Relaxed structures: Cd4ZnSe4Te

One point defect at a time was put into Cd4ZnSe4Te: Se vacancy (site 2 of 4); Te interstitial. The perfect cell has 30 atoms. Its lattice was held, and the atoms relaxed.

Cd4ZnSe4Te (Cm), relaxed in r2SCAN (VASP):
{"group": "Cm", "cell": {"a": 14.328, "b": 4.324, "c": 10.613, "beta": 119.28}, "sites": [["Cd", "2a", 0.0094, 0, 0.0189], ["Cd", "2a", 0.0927, 0.5, 0.3993], ["Cd", "2a", 0.213, 0, 0.8128], ["Cd", "2a", 0.3852, 0, 0.5709], ["Se", "2a", 0.1162, 0.5, 0.1638], ["Se", "2a", 0.1931, 0, 0.5497], ["Se", "2a", 0.3086, 0.5, 0.9705], ["Se", "2a", 0.385, 0, 0.321], ["Te", "2a", 0.4978, 0.5, 0.747], ["Zn", "2a", 0.2989, 0.5, 0.1961]]}

Cd4ZnSe4Te (Cm), relaxed in PBEsol (Quantum ESPRESSO):
{"group": "Cm", "cell": {"a": 14.217, "b": 4.292, "c": 10.529, "beta": 119.32}, "sites": [["Cd", "2a", 0.0091, 0, 0.0189], ["Cd", "2a", 0.0928, 0.5, 0.3997], ["Cd", "2a", 0.2135, 0, 0.8127], ["Cd", "2a", 0.3855, 0, 0.5709], ["Se", "2a", 0.1155, 0.5, 0.1638], ["Se", "2a", 0.1934, 0, 0.5497], ["Se", "2a", 0.3084, 0.5, 0.9701], ["Se", "2a", 0.385, 0, 0.321], ["Te", "2a", 0.4982, 0.5, 0.7472], ["Zn", "2a", 0.2985, 0.5, 0.196]]}

A neutral Se vacancy (site 2 of 4) in Cd4ZnSe4Te (Cm), 30-atom cell, relaxed in r2SCAN (VASP):
29
Lattice="-7.164 -6.4859 -0.0073 -7.164 6.4859 -0.0073 5.2008 0 -9.2517" pbc="T T T"
Cd -1.945 -2.224 -9.138
Cd -1.945 2.224 -9.138
Se -1.283 -4.47 -7.878
Se -1.283 4.47 -7.878
Se -1.231 0 -7.786
Zn -5.959 -2.085 -7.592
Zn -5.959 2.085 -7.592
Zn 1.005 0 -6.914
Se -5.291 -4.294 -6.324
Se -5.297 0 -6.317
Se -5.291 4.294 -6.324
Cd -2.661 -4.313 -5.578
Cd -2.661 4.313 -5.578
Cd -2.704 0 -5.533
Se -9.204 0 -4.165
Se -1.986 -2.161 -4.131
Se -1.986 2.161 -4.131
Cd -6.484 -4.259 -3.913
Cd -6.559 0 -3.934
Cd -6.484 4.259 -3.913
Te -5.651 -2.099 -2.289
Te 1.311 0 -2.329
Te -5.651 2.099 -2.289
Cd -10.265 0 -1.701
Cd -2.861 -1.602 -1.563
Cd -2.861 1.602 -1.563
Se -9.771 -2.312 -0.37
Se -9.771 2.312 -0.37
Cd -0.562 0 -0.157

A neutral Se vacancy (site 2 of 4) in Cd4ZnSe4Te (Cm), 30-atom cell, relaxed in PBEsol (Quantum ESPRESSO):
29
Lattice="-7.1084 -6.4385 -0.0056 -7.1084 6.4385 -0.0056 5.1626 0 -9.1765" pbc="T T T"
Cd -1.935 -2.208 -9.066
Cd -1.935 2.208 -9.066
Se -1.284 -4.443 -7.819
Se -1.284 4.443 -7.819
Se -1.232 0 -7.728
Zn -5.913 -2.073 -7.528
Zn -5.913 2.073 -7.528
Zn 0.999 0 -6.857
Se -5.247 -4.251 -6.266
Se -5.253 0 -6.261
Se -5.247 4.251 -6.266
Cd -2.64 -4.278 -5.529
Cd -2.678 0 -5.487
Cd -2.64 4.278 -5.529
Se -1.968 -2.144 -4.089
Se -9.132 0 -4.129
Se -1.968 2.144 -4.089
Cd -6.43 -4.227 -3.879
Cd -6.506 0 -3.898
Cd -6.43 4.227 -3.879
Te -5.592 -2.082 -2.265
Te -12.917 0 -2.315
Te -5.592 2.082 -2.265
Cd -10.181 0 -1.685
Cd -2.826 -1.577 -1.546
Cd -2.826 1.577 -1.546
Se -9.7 -2.306 -0.377
Se -9.7 2.306 -0.377
Cd -0.565 0 -0.156

A neutral Te interstitial in Cd4ZnSe4Te (Cm), 30-atom cell, relaxed in r2SCAN (VASP):
31
Lattice="-7.164 -6.4859 -0.0073 -7.164 6.4859 -0.0073 5.2008 0 -9.2517" pbc="T T T"
Cd -9.057 -0.081 -9.093
Cd -2.16 2.124 -8.917
Se -1.033 -0.109 -8.008
Se -1.294 -4.307 -7.843
Zn -5.99 -2.666 -7.673
Se -1.21 4.262 -7.694
Zn 1.347 -0.009 -7.624
Zn -6.089 2.489 -7.428
Te -4.616 -0.575 -7.126
Se -5.286 -4.526 -6.322
Se -5.286 4.517 -6.301
Cd -2.227 -0.367 -5.657
Cd -2.719 -4.433 -5.616
Se -5.469 1.148 -5.482
Cd -2.765 4.192 -5.532
Se -2.038 1.944 -4.357
Se -1.888 -2.426 -4.122
Se -9.494 -0.103 -4.116
Cd -6.607 -4.375 -4.038
Cd -6.413 4.222 -3.922
Cd -6.972 0.057 -3.64
Te -5.841 -2.191 -2.516
Te 1.217 -0.012 -2.347
Te -5.958 2.171 -2.097
Cd -3.187 1.857 -2
Cd -3.121 -2.236 -1.798
Cd -10.438 -0.086 -1.594
Se -9.822 -2.457 -0.56
Se -2.513 -0.105 -0.386
Se -9.935 2.162 -0.243
Cd -7.213 -2.24 -0.076

A neutral Te interstitial in Cd4ZnSe4Te (Cm), 30-atom cell, relaxed in PBEsol (Quantum ESPRESSO):
31
Lattice="-7.1084 -6.4385 -0.0056 -7.1084 6.4385 -0.0056 5.1626 0 -9.1765" pbc="T T T"
Cd -8.975 -0.088 -9.018
Cd -2.151 2.106 -8.861
Se -1.029 -0.1 -7.942
Se -1.28 -4.29 -7.769
Zn -5.949 -2.64 -7.574
Zn 1.343 0.011 -7.565
Se -1.212 4.22 -7.634
Zn -6.036 2.449 -7.342
Te -4.582 -0.524 -7.15
Se -5.243 4.487 -6.259
Se -5.24 -4.487 -6.24
Cd -2.692 -4.405 -5.562
Cd -2.239 -0.376 -5.621
Cd -2.749 4.151 -5.488
Se -5.358 1.165 -5.383
Se -2.026 1.921 -4.326
Se -1.882 -2.405 -4.086
Se -9.422 -0.112 -4.084
Cd -6.565 -4.352 -3.98
Cd -6.37 4.177 -3.912
Cd -6.914 0.036 -3.643
Te -5.804 -2.18 -2.474
Te 1.216 -0.036 -2.334
Te -5.907 2.14 -2.097
Cd -3.153 1.857 -1.985
Cd -3.1 -2.205 -1.777
Cd -10.345 -0.08 -1.583
Se -9.75 -2.427 -0.534
Se -2.483 -0.088 -0.387
Se -9.867 2.152 -0.246
Cd -7.161 -2.224 -0.05
